Relaxed structures: HfWC2

Biaxial strain was applied to HfWC2 in the (11-20) plane. Positive strain is tensile. Indices refer to the conventional cell of the ordered crystal (R-3m). On the cubic axes of the simpler crystal in which Hf and W aren't told apart, (11-20) is of the type {110}. The atoms and the rest of the lattice relaxed, so that the only stress is the imposed one.

HfWC2 (R-3m), -1.2% biaxial strain in the (11-20) plane, relaxed in r2SCAN (VASP):
{"group": "C2/m", "cell": {"a": 5.417, "b": 3.188, "c": 5.431, "beta": 109.42}, "sites": [["C", "4i", 0.2463, 0, 0.7383], ["Hf", "2a", 0, 0, 0], ["W", "2d", 0, 0.5, 0.5]]}

HfWC2 (R-3m), -1.2% biaxial strain in the (11-20) plane, relaxed in PBE (VASP):
{"group": "C2/m", "cell": {"a": 5.433, "b": 3.198, "c": 5.447, "beta": 109.42}, "sites": [["C", "4i", 0.246, 0, 0.7376], ["Hf", "2a", 0, 0, 0], ["W", "2d", 0, 0.5, 0.5]]}

HfWC2 (R-3m), +1.2% biaxial strain in the (11-20) plane, relaxed in r2SCAN (VASP):
{"group": "C2/m", "cell": {"a": 5.549, "b": 3.144, "c": 5.563, "beta": 109.42}, "sites": [["C", "4i", 0.2458, 0, 0.738], ["Hf", "2a", 0, 0, 0], ["W", "2d", 0, 0.5, 0.5]]}

HfWC2 (R-3m), +1.2% biaxial strain in the (11-20) plane, relaxed in PBE (VASP):
{"group": "C2/m", "cell": {"a": 5.565, "b": 3.153, "c": 5.58, "beta": 109.42}, "sites": [["C", "4i", 0.2456, 0, 0.7373], ["Hf", "2a", 0, 0, 0], ["W", "2d", 0, 0.5, 0.5]]}

HfWC2 (R-3m), +2.4% biaxial strain in the (11-20) plane, relaxed in r2SCAN (VASP):
{"group": "C2/m", "cell": {"a": 5.614, "b": 3.124, "c": 5.629, "beta": 109.42}, "sites": [["C", "4i", 0.2455, 0, 0.7378], ["Hf", "2a", 0, 0, 0], ["W", "2d", 0, 0.5, 0.5]]}

HfWC2 (R-3m), +2.4% biaxial strain in the (11-20) plane, relaxed in PBE (VASP):
{"group": "C2/m", "cell": {"a": 5.631, "b": 3.132, "c": 5.646, "beta": 109.42}, "sites": [["C", "4i", 0.2453, 0, 0.7371], ["Hf", "2a", 0, 0, 0], ["W", "2d", 0, 0.5, 0.5]]}

HfWC2 (R-3m), +2.4% biaxial strain in the (11-20) plane, other dimensions held, relaxed in r2SCAN (VASP):
{"group": "C2/m", "cell": {"a": 5.614, "b": 3.165, "c": 5.629, "beta": 109.42}, "sites": [["C", "4i", 0.2455, 0, 0.7377], ["Hf", "2a", 0, 0, 0], ["W", "2d", 0, 0.5, 0.5]]}

HfWC2 (R-3m), +2.4% biaxial strain in the (11-20) plane, other dimensions held, relaxed in PBE (VASP):
{"group": "C2/m", "cell": {"a": 5.631, "b": 3.175, "c": 5.646, "beta": 109.42}, "sites": [["C", "4i", 0.2453, 0, 0.7369], ["Hf", "2a", 0, 0, 0], ["W", "2d", 0, 0.5, 0.5]]}
